Relaxed structures: Zr5AlC2

In Zr5AlC2, one Al atom in 4 was replaced by Zn, Sn or Pb. All runs used one cell of 32 atoms, in which the atoms and the lattice relaxed.

Zr5AlC2 (P-6m2), relaxed in BEEF-vdW (VASP):
{"group": "P-6m2", "cell": {"a": 3.302, "c": 15.32}, "sites": [["Al", "1c", "1/3", "2/3", 0], ["C", "2i", "2/3", "1/3", 0.2381], ["Zr", "1b", 0, 0, 0.5], ["Zr", "2g", 0, 0, 0.1561], ["Zr", "2h", "1/3", "2/3", 0.3247]]}

Zn substituting for Al in Zr5AlC2 (P-6m2), 1 in 4, relaxed in r2SCAN (VASP):
{"group": "P-6m2", "cell": {"a": 6.612, "c": 15.293}, "sites": [["Al", "3j", 0.0253, 0.5126, 0], ["C", "2i", "2/3", "1/3", 0.2356], ["C", "6n", 0.1662, 0.3323, 0.2377], ["Zn", "1a", 0, 0, 0], ["Zr", "1d", "1/3", "2/3", 0.5], ["Zr", "2g", 0, 0, 0.3244], ["Zr", "2h", "1/3", "2/3", 0.1579], ["Zr", "3k", 0.3338, 0.1669, 0.5], ["Zr", "6n", 0.3316, 0.1658, 0.1552], ["Zr", "6n", 0.5004, 0.0008, 0.3242]]}

Zn substituting for Al in Zr5AlC2 (P-6m2), 1 in 4, relaxed in PBEsol (VASP):
{"group": "P-6m2", "cell": {"a": 6.539, "c": 15.179}, "sites": [["Al", "3j", 0.0161, 0.508, 0], ["C", "2i", "2/3", "1/3", 0.2376], ["C", "6n", 0.1663, 0.3327, 0.2388], ["Zn", "1a", 0, 0, 0], ["Zr", "1d", "1/3", "2/3", 0.5], ["Zr", "2g", 0, 0, 0.325], ["Zr", "2h", "1/3", "2/3", 0.1577], ["Zr", "3k", 0.3335, 0.1668, 0.5], ["Zr", "6n", 0.3322, 0.1661, 0.156], ["Zr", "6n", 0.5003, 0.0005, 0.3249]]}

Zn substituting for Al in Zr5AlC2 (P-6m2), 1 in 4, relaxed in BEEF-vdW (VASP):
{"group": "P-6m2", "cell": {"a": 6.606, "c": 15.317}, "sites": [["Al", "3j", 0.0146, 0.5073, 0], ["C", "2i", "2/3", "1/3", 0.2369], ["C", "6n", 0.1664, 0.3328, 0.2382], ["Zn", "1a", 0, 0, 0], ["Zr", "1d", "1/3", "2/3", 0.5], ["Zr", "2g", 0, 0, 0.3247], ["Zr", "2h", "1/3", "2/3", 0.1571], ["Zr", "3k", 0.3336, 0.1668, 0.5], ["Zr", "6n", 0.3324, 0.1662, 0.1558], ["Zr", "6n", 0.5002, 0.0004, 0.3246]]}

Sn substituting for Al in Zr5AlC2 (P-6m2), 1 in 4, relaxed in r2SCAN (VASP):
{"group": "P-6m2", "cell": {"a": 6.622, "c": 15.329}, "sites": [["Al", "3j", 0.0018, 0.5009, 0], ["C", "2i", "2/3", "1/3", 0.2388], ["C", "6n", 0.1666, 0.3331, 0.2379], ["Sn", "1a", 0, 0, 0], ["Zr", "1d", "1/3", "2/3", 0.5], ["Zr", "2g", 0, 0, 0.3246], ["Zr", "2h", "1/3", "2/3", 0.157], ["Zr", "3k", 0.3336, 0.1668, 0.5], ["Zr", "6n", 0.0002, 0.5001, 0.325], ["Zr", "6n", 0.3359, 0.1679, 0.1574]]}

Sn substituting for Al in Zr5AlC2 (P-6m2), 1 in 4, relaxed in PBEsol (VASP):
{"group": "P-6m2", "cell": {"a": 6.549, "c": 15.21}, "sites": [["Al", "3j", 0.0021, 0.5011, 0], ["C", "2i", "2/3", "1/3", 0.2402], ["C", "6n", 0.1666, 0.3332, 0.2393], ["Sn", "1a", 0, 0, 0], ["Zr", "1d", "1/3", "2/3", 0.5], ["Zr", "2g", 0, 0, 0.3254], ["Zr", "2h", "1/3", "2/3", 0.1575], ["Zr", "3k", 0.3337, 0.1669, 0.5], ["Zr", "6n", 0.0001, 0.5, 0.3258], ["Zr", "6n", 0.3356, 0.1678, 0.1577]]}

Sn substituting for Al in Zr5AlC2 (P-6m2), 1 in 4, relaxed in BEEF-vdW (VASP):
{"group": "P-6m2", "cell": {"a": 6.616, "c": 15.345}, "sites": [["Al", "3j", 0.0003, 0.5001, 0], ["C", "2i", "2/3", "1/3", 0.2396], ["C", "6n", 0.1667, 0.3333, 0.2385], ["Sn", "1a", 0, 0, 0], ["Zr", "1d", "1/3", "2/3", 0.5], ["Zr", "2g", 0, 0, 0.325], ["Zr", "2h", "1/3", "2/3", 0.1568], ["Zr", "3k", 0.3336, 0.1668, 0.5], ["Zr", "6n", 0.0003, 0.5001, 0.3254], ["Zr", "6n", 0.3361, 0.168, 0.1576]]}

Pb substituting for Al in Zr5AlC2 (P-6m2), 1 in 4, relaxed in r2SCAN (VASP):
{"group": "P-6m2", "cell": {"a": 6.629, "c": 15.348}, "sites": [["Al", "3j", 0.5028, 0.0055, 0], ["C", "2i", "2/3", "1/3", 0.2398], ["C", "6n", 0.1667, 0.3335, 0.2381], ["Pb", "1a", 0, 0, 0], ["Zr", "1d", "1/3", "2/3", 0.5], ["Zr", "2g", 0, 0, 0.325], ["Zr", "2h", "1/3", "2/3", 0.1568], ["Zr", "3k", 0.3334, 0.1667, 0.5], ["Zr", "6n", 0.0006, 0.5003, 0.3255], ["Zr", "6n", 0.3371, 0.1685, 0.1586]]}

Pb substituting for Al in Zr5AlC2 (P-6m2), 1 in 4, relaxed in PBEsol (VASP):
{"group": "P-6m2", "cell": {"a": 6.556, "c": 15.234}, "sites": [["Al", "3j", 0.5006, 0.0011, 0], ["C", "2i", "2/3", "1/3", 0.2411], ["C", "6n", 0.1667, 0.3334, 0.2396], ["Pb", "1a", 0, 0, 0], ["Zr", "1d", "1/3", "2/3", 0.5], ["Zr", "2g", 0, 0, 0.3258], ["Zr", "2h", "1/3", "2/3", 0.1576], ["Zr", "3k", 0.3336, 0.1668, 0.5], ["Zr", "6n", 0.0005, 0.5002, 0.3263], ["Zr", "6n", 0.3367, 0.1684, 0.1589]]}

Pb substituting for Al in Zr5AlC2 (P-6m2), 1 in 4, relaxed in BEEF-vdW (VASP):
{"group": "P-6m2", "cell": {"a": 6.624, "c": 15.374}, "sites": [["Al", "3j", 0.5025, 0.005, 0], ["C", "2i", "2/3", "1/3", 0.2408], ["C", "6n", 0.1668, 0.3336, 0.2389], ["Pb", "1a", 0, 0, 0], ["Zr", "1d", "1/3", "2/3", 0.5], ["Zr", "2g", 0, 0, 0.3254], ["Zr", "2h", "1/3", "2/3", 0.1568], ["Zr", "3k", 0.3334, 0.1667, 0.5], ["Zr", "6n", 0.0008, 0.5004, 0.326], ["Zr", "6n", 0.3374, 0.1687, 0.159]]}
